Relaxed structures: AgAl

In AgAl, every Ag atom was replaced by Co, Ni or Cu. Each began in the structure of AgAl, and the atoms and the lattice relaxed within its symmetry.

AgAl (P-6m2), relaxed in PBE (VASP):
{"group": "P-6m2", "cell": {"a": 2.961, "c": 4.453}, "sites": [["Ag", "1d", "1/3", "2/3", 0.5], ["Al", "1a", 0, 0, 0]]}

AgAl (P-6m2), relaxed in r2SCAN (GPAW):
{"group": "P-6m2", "cell": {"a": 2.926, "c": 4.438}, "sites": [["Ag", "1d", "1/3", "2/3", 0.5], ["Al", "1a", 0, 0, 0]]}

CoAl (P-6m2), spin-polarized, relaxed in PBE (VASP):
{"group": "P-6m2", "cell": {"a": 2.735, "c": 3.796}, "sites": [["Al", "1a", 0, 0, 0], ["Co", "1d", "1/3", "2/3", 0.5]]}

CoAl (P-6m2), spin-polarized, relaxed in r2SCAN (GPAW):
{"group": "P-6m2", "cell": {"a": 2.707, "c": 3.811}, "sites": [["Al", "1a", 0, 0, 0], ["Co", "1d", "1/3", "2/3", 0.5]]}

NiAl (P-6m2), relaxed in PBE (VASP):
{"group": "P-6m2", "cell": {"a": 2.761, "c": 3.816}, "sites": [["Al", "1a", 0, 0, 0], ["Ni", "1d", "1/3", "2/3", 0.5]]}

NiAl (P-6m2), relaxed in r2SCAN (GPAW):
{"group": "P-6m2", "cell": {"a": 2.725, "c": 3.799}, "sites": [["Al", "1a", 0, 0, 0], ["Ni", "1d", "1/3", "2/3", 0.5]]}

CuAl (P-6m2), relaxed in PBE (VASP):
{"group": "P-6m2", "cell": {"a": 2.785, "c": 4.092}, "sites": [["Al", "1a", 0, 0, 0], ["Cu", "1d", "1/3", "2/3", 0.5]]}

NiAl (P-6m2), held on the lattice of AgAl, spin-polarized, relaxed in PBE (VASP):
{"group": "P-6m2", "cell": {"a": 2.961, "c": 4.453}, "sites": [["Al", "1a", 0, 0, 0], ["Ni", "1d", "1/3", "2/3", 0.5]]}

NiAl (P-6m2), held on the lattice of AgAl, spin-polarized, relaxed in PBEsol (GPAW):
{"group": "P-6m2", "cell": {"a": 2.923, "c": 4.385}, "sites": [["Al", "1a", 0, 0, 0], ["Ni", "1d", "1/3", "2/3", 0.5]]}

NiAl (P-6m2), held on the lattice of AgAl, spin-polarized, relaxed in r2SCAN (GPAW):
{"group": "P-6m2", "cell": {"a": 2.926, "c": 4.438}, "sites": [["Al", "1a", 0, 0, 0], ["Ni", "1d", "1/3", "2/3", 0.5]]}
